Relaxed structures: PtS

In PtS, one Pt atom in 16 (site 1 of 3) was replaced by Hf or Ta. All runs used one cell of 32 atoms, in which the atoms and the lattice relaxed.

Hf substituting for Pt (site 1 of 3) in PtS (P42/m), 1 in 16, relaxed in r2SCAN:
32
Lattice="6.4763 6.5064 0 6.4627 -6.4942 0 -0.0068 -6.5003 -6.6341" pbc="T T T"
S 5.168 -8.517 -5.101
S 1.226 -4.549 -5.082
S 7.7 -4.508 -5.139
S 5.209 -2.025 -5.126
Pt 6.429 -6.508 -5.013
Pt 6.44 -0.021 -5.018
S 8.45 -1.262 -4.854
S 8.429 -7.756 -4.824
S 4.435 -5.251 -4.845
S 10.932 -5.254 -4.841
Pt 3.221 -6.502 -3.335
Pt 4.793 -3.486 -3.331
Pt 11.263 -3.48 -3.318
Pt 1.63 -3.054 -3.301
Pt 8.099 -3.048 -3.348
Pt 3.228 -0.002 -3.314
S 4.462 -5.26 -1.808
S 1.98 -1.268 -1.795
S 8.436 -1.255 -1.825
S 4.442 1.249 -1.804
Pt 6.433 -6.521 -1.631
S 7.696 -4.543 -1.567
Pt 6.436 -0.008 -1.636
S 5.175 -2.017 -1.548
S 11.678 -2.019 -1.523
S 7.707 1.992 -1.509
Hf 7.13 -2.64 -0.007
Pt 3.426 -1.725 -0.007
Pt 9.888 -1.672 -0.007
Pt 2.973 1.695 -0.007
Pt 9.499 1.659 -0.007
Pt 6.454 3.232 -0.007

Hf substituting for Pt (site 1 of 3) in PtS (P42/m), 1 in 16, relaxed in PBEsol:
32
Lattice="6.4386 6.4612 0 6.4005 -6.4247 0 -0.0191 -6.443 -6.588" pbc="T T T"
S 5.106 -8.429 -5.07
S 7.637 -4.463 -5.104
S 5.158 -1.988 -5.092
Pt 6.368 -6.443 -4.987
S 1.209 -4.52 -5.048
Pt 6.39 -0.01 -4.984
S 8.353 -7.669 -4.775
S 4.398 -5.185 -4.815
S 10.841 -5.178 -4.8
S 8.376 -1.247 -4.816
Pt 3.187 -6.438 -3.315
Pt 4.747 -3.429 -3.308
Pt 11.167 -3.411 -3.294
Pt 1.606 -3.04 -3.287
Pt 8.026 -3.022 -3.315
Pt 3.206 0.005 -3.288
S 4.422 -5.196 -1.802
S 1.957 -1.265 -1.787
S 8.372 -1.226 -1.828
S 4.417 1.258 -1.788
Pt 6.371 -6.453 -1.618
S 7.628 -4.502 -1.554
Pt 6.387 0 -1.615
S 5.125 -1.986 -1.532
S 11.577 -1.969 -1.511
S 7.656 1.98 -1.499
Hf 7.082 -2.6 -0.007
Pt 3.382 -1.723 -0.007
Pt 9.796 -1.63 -0.007
Pt 2.962 1.699 -0.007
Pt 9.442 1.667 -0.007
Pt 6.409 3.215 -0.007

Ta substituting for Pt (site 1 of 3) in PtS (P42/m), 1 in 16, relaxed in r2SCAN:
32
Lattice="6.49 6.4922 0 6.4386 -6.4419 0 -0.0257 -6.4671 -6.632" pbc="T T T"
Ta 7.092 -9.009 -6.621
Pt 3.399 -8.184 -6.621
Pt 9.829 -8.126 -6.621
Pt 9.449 -4.797 -6.621
Pt 2.926 -4.737 -6.621
Pt 6.416 -3.23 -6.621
S 5.17 -8.478 -5.116
S 1.178 -4.466 -5.09
S 7.66 -4.472 -5.123
S 5.191 -1.985 -5.098
Pt 6.386 -6.458 -5.01
Pt 6.425 0.02 -5.019
S 8.357 -7.735 -4.81
S 4.386 -5.2 -4.826
S 10.889 -5.193 -4.826
S 8.437 -1.222 -4.842
Pt 9.646 -6.433 -3.3
Pt 4.777 -3.446 -3.297
Pt 11.242 -3.42 -3.313
Pt 1.612 -3.031 -3.262
Pt 8.076 -3.006 -3.349
Pt 9.672 0.034 -3.31
S 4.425 -5.218 -1.785
S 8.383 -1.268 -1.801
S 1.973 -1.247 -1.769
S 4.412 1.267 -1.784
Pt 6.4 -6.447 -1.592
Pt 6.411 0.009 -1.601
S 7.642 -4.441 -1.521
S 5.196 -2.011 -1.495
S 11.655 -1.96 -1.512
S 7.686 1.995 -1.487

Ta substituting for Pt (site 1 of 3) in PtS (P42/m), 1 in 16, relaxed in PBEsol:
32
Lattice="6.4605 6.4546 0 6.3648 -6.3601 0 -0.0479 -6.4073 -6.5929" pbc="T T T"
Ta 7.024 -8.91 -6.582
Pt 3.335 -8.121 -6.582
Pt 9.707 -7.999 -6.582
Pt 2.887 -4.66 -6.582
Pt 9.367 -4.721 -6.582
Pt 6.35 -3.177 -6.582
S 5.1 -8.385 -5.09
S 1.146 -4.432 -5.056
S 7.586 -4.415 -5.093
S 5.133 -1.936 -5.07
Pt 6.312 -6.383 -5
Pt 6.375 0.041 -5.001
S 8.274 -7.625 -4.758
S 4.339 -5.124 -4.805
S 10.785 -5.1 -4.789
S 8.363 -1.194 -4.814
Pt 4.724 -3.381 -3.28
Pt 11.136 -3.334 -3.292
Pt 7.995 -2.966 -3.324
Pt 3.186 0.021 -3.272
Pt 9.599 0.068 -3.299
Pt 1.582 -3.013 -3.247
S 4.372 -5.147 -1.782
S 1.951 -1.242 -1.757
S 8.322 -1.218 -1.814
S 4.387 1.283 -1.767
Pt 6.327 -6.367 -1.571
Pt 6.36 0.025 -1.571
S 7.559 -4.384 -1.515
S 5.148 -1.978 -1.481
S 11.546 -1.889 -1.501
S 7.634 1.992 -1.478
